Crystal record: CuBiBr4 (Cmmm)

CuBiBr4 was modelled from CuBiF4 (Cmmm; itself made from MgF2 by substitution) by replacing F by Br.

Structure relaxed by PBE in our DFT code. Also run on that structure: the hybrid HSE06 (VASP) and rVV10+U (VASP; U = 7 eV on Cu d). Relaxed separately: the machine-learned potential SevenNet-l3i5.

Computing times, on virtual CPUs of a shared Intel Xeon (Granite Rapids) server
Method | k-points | One run
PBE (our DFT code) | 4×4×5 | 46 s on 1 CPU
rVV10+U (VASP) | 4×4×5 | not given
r2SCAN (our DFT code) | 4×4×5 | 36 s on 1 CPU
HSE06 (VASP) | 2×2×3 | not given
SevenNet-l3i5 | n/a | under 1 s on 1 CPU
One run is the wall time to compute the 6-atom cell from scratch, at fixed geometry with those k-points, plus any analysis of its bands, orbitals and charges, which differs between methods.

The cell's proportions changed by 48% as it relaxed. A machine-learned potential finds that this structure, once disturbed, distorts and gains at least 55 meV per atom. Relaxed with PBE (Quantum ESPRESSO) in place of PBE (our DFT code), this cell has proportions that differ by 3%, so its geometry is uncertain. Spin-orbit coupling is left out of the properties listed below, though the crystal holds Bi. The formation energy's elemental references include the Br2 molecule.

The crystal is orthorhombic (Cmmm). Its primitive cell in extended XYZ format, in Å:
6
Lattice="4.575 -5.2702 0 4.575 5.2702 0 0 0 4.0029" pbc="T T T"
Br 4.575 2.1 0
Br 7.505 0 2.001
Br 4.575 -2.1 0
Br 1.644 0 2.001
Cu 0 0 0
Bi 4.575 0 2.001

Cu has 6 Br at 2.59 to 3.17 Å; Bi has 6 Br at 2.90 to 2.93 Å.

At 0 K, PBE finds it unstable against strain.

Property | Method and value
Band gap (eV) | PBE gives 0.65, HSE06 gives 1.82, rVV10+U gives 1.48
Formation energy (eV/atom) | PBE gives −0.609, SevenNet-l3i5 gives −0.630
Volume per atom (Å³) | PBE gives 32.17, SevenNet-l3i5 gives 35.43
Harmonic-mean electron mass (m_e) | PBE gives 0.345, rVV10+U gives 0.342
Highest TO phonon at Γ (cm⁻¹) | PBE gives 170, SevenNet-l3i5 gives 172

In PBE the gap is nearly direct; the valence edge is mainly Cu d and Br p. In Quantum ESPRESSO, PBE gives a volume per atom of 31.52 Å³.